Relaxed structures: CoCu

Films of CoCu with (11-20) faces were cut to different thicknesses. Each has the bulk's composition, and bare surfaces. The in-plane lattice was held at the bulk's, and all atoms relaxed.

The (11-20) surface of CoCu (P-6m2), 8.7 Å film, spin-polarized, relaxed in PBE:
14
Lattice="4.2522 0 0 0 4.3286 0 0 0 20.4991" pbc="T T F"
Cu 3.189 2.185 6.507
Co 1.063 3.529 6.71
Cu 3.189 0.039 7.674
Co 1.063 1.421 7.744
Cu 3.189 2.186 8.99
Co 1.063 3.612 9.019
Cu 3.189 0.023 10.25
Co 1.063 1.447 10.25
Cu 3.189 2.186 11.509
Co 1.063 3.612 11.48
Cu 3.189 0.039 12.825
Co 1.063 1.421 12.755
Co 1.063 3.529 13.789
Cu 3.189 2.185 13.992
